Relaxed structures: Cr3SiO8

A uniaxial stress strained Cr3SiO8 along [001]. Positive strain is tensile. Indices refer to the conventional cell of the ordered crystal (Pmmm). The atoms and the rest of the lattice relaxed, so that the only stress is the imposed one.

Cr3SiO8 (Pmmm), +0.8% uniaxial strain along [001], spin-polarized, relaxed in PBE (Quantum ESPRESSO):
{"group": "Pmmm", "cell": {"a": 2.843, "b": 6.236, "c": 6.315}, "sites": [["Cr", "1c", 0, 0, 0.5], ["Cr", "1e", 0, 0.5, 0], ["Cr", "1h", 0.5, 0.5, 0.5], ["O", "2o", 0.5, 0.2946, 0], ["O", "2p", 0.5, 0.1964, 0.5], ["O", "2q", 0, 0, 0.1839], ["O", "2r", 0, 0.5, 0.302], ["Si", "1b", 0.5, 0, 0]]}

Cr3SiO8 (Pmmm), +1.6% uniaxial strain along [001], spin-polarized, relaxed in PBE (Quantum ESPRESSO):
{"group": "Pmmm", "cell": {"a": 2.837, "b": 6.239, "c": 6.365}, "sites": [["Cr", "1c", 0, 0, 0.5], ["Cr", "1e", 0, 0.5, 0], ["Cr", "1h", 0.5, 0.5, 0.5], ["O", "2o", 0.5, 0.2949, 0], ["O", "2p", 0.5, 0.1964, 0.5], ["O", "2q", 0, 0, 0.1833], ["O", "2r", 0, 0.5, 0.3022], ["Si", "1b", 0.5, 0, 0]]}

Cr3SiO8 (Pmmm), +2.4% uniaxial strain along [001], spin-polarized, relaxed in PBE (Quantum ESPRESSO):
{"group": "Pmmm", "cell": {"a": 2.831, "b": 6.243, "c": 6.415}, "sites": [["Cr", "1c", 0, 0, 0.5], ["Cr", "1e", 0, 0.5, 0], ["Cr", "1h", 0.5, 0.5, 0.5], ["O", "2o", 0.5, 0.2953, 0], ["O", "2p", 0.5, 0.1963, 0.5], ["O", "2q", 0, 0, 0.1826], ["O", "2r", 0, 0.5, 0.3025], ["Si", "1b", 0.5, 0, 0]]}

Cr3SiO8 (Pmmm), +2.4% uniaxial strain along [001], other dimensions held, spin-polarized, relaxed in PBE (Quantum ESPRESSO):
{"group": "Pmmm", "cell": {"a": 2.85, "b": 6.232, "c": 6.415}, "sites": [["Cr", "1c", 0, 0, 0.5], ["Cr", "1e", 0, 0.5, 0], ["Cr", "1h", 0.5, 0.5, 0.5], ["O", "2o", 0.5, 0.2954, 0], ["O", "2p", 0.5, 0.196, 0.5], ["O", "2q", 0, 0, 0.1826], ["O", "2r", 0, 0.5, 0.3029], ["Si", "1b", 0.5, 0, 0]]}
